Relaxed structures: Sr2MnZnO2S2

In Sr2MnZnO2S2, every S atom was replaced by Se or Te. Each began in the structure of Sr2MnZnO2S2, and the atoms and the lattice relaxed within its symmetry.

Sr2MnZnO2S2 (Cm), spin-polarized, relaxed in r2SCANh:
{"group": "Cm", "cell": {"a": 6.813, "b": 3.938, "c": 11.646, "beta": 90.06}, "sites": [["Mn", "2a", 0.3351, 0, 0.7284], ["O", "2a", 0.3329, 0, 0.0673], ["O", "2a", 0.3336, 0, 0.5627], ["S", "2a", 0.1658, 0.5, 0.8074], ["S", "2a", 0.4999, 0.5, 0.3015], ["Sr", "2a", 0.1669, 0.5, 0.4939], ["Sr", "2a", 0.4993, 0.5, 0.9998], ["Zn", "2a", 0.3332, 0, 0.2284]]}

Sr2MnZnO2Se2 (Cm), spin-polarized, relaxed in PBEsol:
{"group": "Cm", "cell": {"a": 6.936, "b": 4.008, "c": 11.644, "beta": 90.15}, "sites": [["Mn", "2a", 0.1628, 0.5, 0.2753], ["O", "2a", 0.1659, 0.5, 0.4373], ["O", "2a", 0.1678, 0.5, 0.9375], ["Se", "2a", 0.0003, 0, 0.6956], ["Se", "2a", 0.3346, 0, 0.1963], ["Sr", "2a", 0.0015, 0, 0.9969], ["Sr", "2a", 0.3331, 0, 0.4958], ["Zn", "2a", 0.1672, 0.5, 0.7759]]}

Sr2MnZnO2Se2 (Cm), spin-polarized, relaxed in HSE06:
{"group": "Cm", "cell": {"a": 7.001, "b": 4.049, "c": 11.987, "beta": 90.06}, "sites": [["Mn", "2a", 0.1656, 0.5, 0.2776], ["O", "2a", 0.1664, 0.5, 0.4389], ["O", "2a", 0.1669, 0.5, 0.9346], ["Se", "2a", 0.0002, 0, 0.6975], ["Se", "2a", 0.3337, 0, 0.1907], ["Sr", "2a", 0.0006, 0, 0.994], ["Sr", "2a", 0.3332, 0, 0.4998], ["Zn", "2a", 0.1667, 0.5, 0.7773]]}

Sr2MnZnO2Se2 (Cm), spin-polarized, relaxed in r2SCANh:
{"group": "Cm", "cell": {"a": 6.998, "b": 4.044, "c": 11.888, "beta": 90.06}, "sites": [["Mn", "2a", 0.3347, 0, 0.7229], ["O", "2a", 0.3329, 0, 0.0655], ["O", "2a", 0.3337, 0, 0.5609], ["Se", "2a", 0.1661, 0.5, 0.809], ["Se", "2a", 0.4999, 0.5, 0.3022], ["Sr", "2a", 0.1668, 0.5, 0.5], ["Sr", "2a", 0.4994, 0.5, 0.0058], ["Zn", "2a", 0.3332, 0, 0.2233]]}

Sr2MnZnO2Te2 (Cm), spin-polarized, relaxed in PBEsol:
{"group": "Cm", "cell": {"a": 7.193, "b": 4.158, "c": 12.215, "beta": 90.19}, "sites": [["Mn", "2a", 0.1637, 0.5, 0.2857], ["O", "2a", 0.1654, 0.5, 0.4393], ["O", "2a", 0.1679, 0.5, 0.9393], ["Sr", "2a", 0.0016, 0, 0.9865], ["Sr", "2a", 0.3332, 0, 0.486], ["Te", "2a", 0.0001, 0, 0.6948], ["Te", "2a", 0.3344, 0, 0.1939], ["Zn", "2a", 0.1671, 0.5, 0.785]]}

Sr2MnZnO2Te2 (Cm), spin-polarized, relaxed in HSE06:
{"group": "Cm", "cell": {"a": 7.282, "b": 4.216, "c": 12.529, "beta": 90.05}, "sites": [["Mn", "2a", 0.334, 0, 0.7131], ["O", "2a", 0.3332, 0, 0.0637], ["O", "2a", 0.3337, 0, 0.5596], ["Sr", "2a", 0.1667, 0.5, 0.5102], ["Sr", "2a", 0.4995, 0.5, 0.0153], ["Te", "2a", 0.1664, 0.5, 0.8102], ["Te", "2a", 0.4998, 0.5, 0.3032], ["Zn", "2a", 0.3335, 0, 0.2143]]}

Sr2MnZnO2Te2 (Cm), spin-polarized, relaxed in r2SCANh:
{"group": "Cm", "cell": {"a": 7.284, "b": 4.21, "c": 12.435, "beta": 90.07}, "sites": [["Mn", "2a", 0.3344, 0, 0.7135], ["O", "2a", 0.3329, 0, 0.0637], ["O", "2a", 0.3339, 0, 0.5594], ["Sr", "2a", 0.1667, 0.5, 0.5101], ["Sr", "2a", 0.4994, 0.5, 0.0152], ["Te", "2a", 0.1662, 0.5, 0.8099], ["Te", "2a", 0.4999, 0.5, 0.303], ["Zn", "2a", 0.3332, 0, 0.2148]]}

Sr2MnZnO2Se2 (Cm), held on the lattice of Sr2MnZnO2S2, spin-polarized, relaxed in r2SCAN:
{"group": "Cm", "cell": {"a": 6.815, "b": 3.94, "c": 11.606, "beta": 90.08}, "sites": [["Mn", "2a", 0.3355, 0, 0.7239], ["O", "2a", 0.3328, 0, 0.0644], ["O", "2a", 0.3337, 0, 0.5603], ["Se", "2a", 0.1658, 0.5, 0.8099], ["Se", "2a", 0.4999, 0.5, 0.3049], ["Sr", "2a", 0.1668, 0.5, 0.4984], ["Sr", "2a", 0.4992, 0.5, 0.0029], ["Zn", "2a", 0.3332, 0, 0.2249]]}

Sr2MnZnO2Se2 (Cm), held on the lattice of Sr2MnZnO2S2, spin-polarized, relaxed in PBEsol:
{"group": "Cm", "cell": {"a": 6.743, "b": 3.901, "c": 11.389, "beta": 90.12}, "sites": [["Mn", "2a", 0.1626, 0.5, 0.2745], ["O", "2a", 0.1662, 0.5, 0.4383], ["O", "2a", 0.1676, 0.5, 0.9382], ["Se", "2a", 0.0004, 0, 0.6929], ["Se", "2a", 0.3347, 0, 0.1941], ["Sr", "2a", 0.0014, 0, 0.9997], ["Sr", "2a", 0.3333, 0, 0.4984], ["Zn", "2a", 0.1671, 0.5, 0.7746]]}

Sr2MnZnO2Se2 (Cm), held on the lattice of Sr2MnZnO2S2, spin-polarized, relaxed in HSE06:
{"group": "Cm", "cell": {"a": 6.815, "b": 3.942, "c": 11.738, "beta": 90.05}, "sites": [["Mn", "2a", 0.3344, 0, 0.7227], ["O", "2a", 0.333, 0, 0.0648], ["O", "2a", 0.3336, 0, 0.5598], ["Se", "2a", 0.1661, 0.5, 0.8122], ["Se", "2a", 0.4999, 0.5, 0.3051], ["Sr", "2a", 0.1668, 0.5, 0.4974], ["Sr", "2a", 0.4994, 0.5, 0.0036], ["Zn", "2a", 0.3334, 0, 0.224]]}

Sr2MnZnO2Se2 (Cm), held on the lattice of Sr2MnZnO2S2, spin-polarized, relaxed in r2SCANh:
{"group": "Cm", "cell": {"a": 6.812, "b": 3.937, "c": 11.646, "beta": 90.05}, "sites": [["Mn", "2a", 0.1651, 0.5, 0.2767], ["O", "2a", 0.1664, 0.5, 0.4404], ["O", "2a", 0.167, 0.5, 0.935], ["Se", "2a", 0.0001, 0, 0.6954], ["Se", "2a", 0.334, 0, 0.1885], ["Sr", "2a", 0.0006, 0, 0.9965], ["Sr", "2a", 0.3333, 0, 0.5027], ["Zn", "2a", 0.1668, 0.5, 0.7753]]}
